Computed properties of Mg2AsTe2 (P63/mmc)

This crystal was built from Mg2SbTe2 (P63/mmc; itself made from Ni2SbTe2 by substitution) by replacing Sb by As.

How was it computed?
The geometry is from PBE+D3(BJ) (VASP, 450 eV cutoff) under symmetry constraints.

Computing times, on virtual CPUs of a shared server
Method | k-points | One run
PBE+D3(BJ) (VASP) | 9×9×2 | 1.9 min on 1 CPU
One run is the wall time to compute the 10-atom cell from scratch, at fixed geometry with those k-points, plus any analysis of its bands, orbitals and charges, which differs between methods.

A machine-learned potential finds that this structure, once disturbed, distorts and gains at least 83 meV per atom. The density of states is a broadened average over interpolated bands, and can be 20% or more from the value at the Fermi level itself. In a related crystal, the density of states at E_F still moved on a denser k-mesh.

Where are the atoms?
data_Mg2AsTe2
_symmetry_space_group_name_H-M 'P63/mmc'
_symmetry_Int_Tables_number 194
_cell_length_a 4.076
_cell_length_b 4.076
_cell_length_c 17.018
_cell_angle_alpha 90
_cell_angle_beta 90
_cell_angle_gamma 120
loop_
_atom_site_label
_atom_site_fract_x
_atom_site_fract_y
_atom_site_fract_z
Mg1 0 0 0.1647
As1 0.3333 0.6667 0.25
Te1 0.6667 0.3333 0.0668

What does the calculation predict?
Formation energy (eV/atom): PBE+D3(BJ) gives −0.285
Volume per atom (Å³): PBE+D3(BJ) gives 24.48
Density of states at E_F (states/eV per atom): PBE+D3(BJ) gives 0.68

It has no band gap in PBE+D3(BJ), and the states at the Fermi level are mainly Te p and As p.